Crystal record: SrMnWO6 (P312)

SrMnWO6 was modelled from SrMnTeO6 (P312) by replacing Te by W.

Structure relaxed by HSE06 in our DFT code. Also run on that structure: PBEsol+SOC (VASP). Relaxed separately: r2SCAN (our DFT code) and the machine-learned potential SevenNet-l3i5.

Computing times, on virtual CPUs of a shared AMD EPYC server
Method | k-points | One run
HSE06 (our DFT code) | 6×6×5 | 2 min on 4 CPUs
r2SCAN (our DFT code) | 6×6×5 | 97 s on 1 CPU
PBEsol+SOC (VASP) | 6×6×5 | not given
SCAN+rVV10 (VASP) | 6×6×5 | not given
r2SCAN+rVV10 (our DFT code) | 6×6×5 | 77 s on 1 CPU
DD-RSH-CAM (VASP) | 3×3×3 | not given
SevenNet-l3i5 | n/a | under 1 s on 1 CPU
PBEsol+DMFT (w2dynamics) | 10×10×8 | not given
One run is the wall time to compute the 9-atom cell from scratch, at fixed geometry with those k-points, plus any analysis of its bands, orbitals and charges, which differs between methods. One run of DD-RSH-CAM (VASP) leaves out the run for its permittivity. DMFT's k-points and times are for primitive cells, which can have fewer atoms, and one run covers its bands and all the iterations of its loop.

The formation energy's elemental references include antiferromagnetic fcc Mn. Bulk SrMnWO6 was computed with parallel spins. At its relaxed geometry under PBEsol, the lower of two antiparallel starts ends within 15 meV per magnetic atom, so the true order is left open.

The crystal is trigonal (P312). Its primitive cell in extended XYZ format, in Å:
9
Lattice="5.0616 0 0 -2.5308 4.3835 0 0 0 5.384" pbc="T T T"
O -0.961 1.689 3.753
O 1.549 2.707 3.753
O -0.588 4.372 3.753
O 0.588 4.372 1.631
O 0.961 1.689 1.631
O -1.549 2.707 1.631
Mn 0 2.922 2.692
Sr 0 0 0
W 2.531 1.461 2.692

Sr has 6 O at 2.54 Å; Mn has 6 O at 1.89 Å; W has 6 O at 1.91 Å.

Property | HSE06 | r2SCAN | PBEsol+SOC | SevenNet-l3i5
Band gap (eV) | 3.86 | 2.48 | 1.54 | n/a
Formation energy (eV/atom) | −2.300 | −2.552 | n/a | n/a
Spin moment per atom (μB) | 0.33 | 0.33 | 0.33 | n/a
Volume per atom (Å³) | 13.27 | 13.29 | n/a | 13.89
Bulk modulus (GPa) | 110 | 110 | n/a | 91
Harmonic-mean electron mass (m_e) | 2.452 | 2.852 | n/a | n/a
Harmonic-mean hole mass (m_e) | 2.38 | 1.87 | n/a | n/a

TASK in the program GPAW has no result, as it didn't converge within the allowed steps. Dynamical mean-field theory (PBEsol+DMFT in w2dynamics; U = 6.8 eV and J = 0.76 eV on Mn d; a static U of 8 eV on O p) describes the paramagnet at 600 K. Such results depend on U and J, and a gap is typically 0.6 eV off. The paramagnet is an insulator, whose states are 62% Mn d just below the gap and 55% just above. It has a gap of about 2.4 eV and unscreened d moments of up to 2.9 μB.

At 0 K, PBEsol in our DFT code finds no imaginary vibration at the zone centre.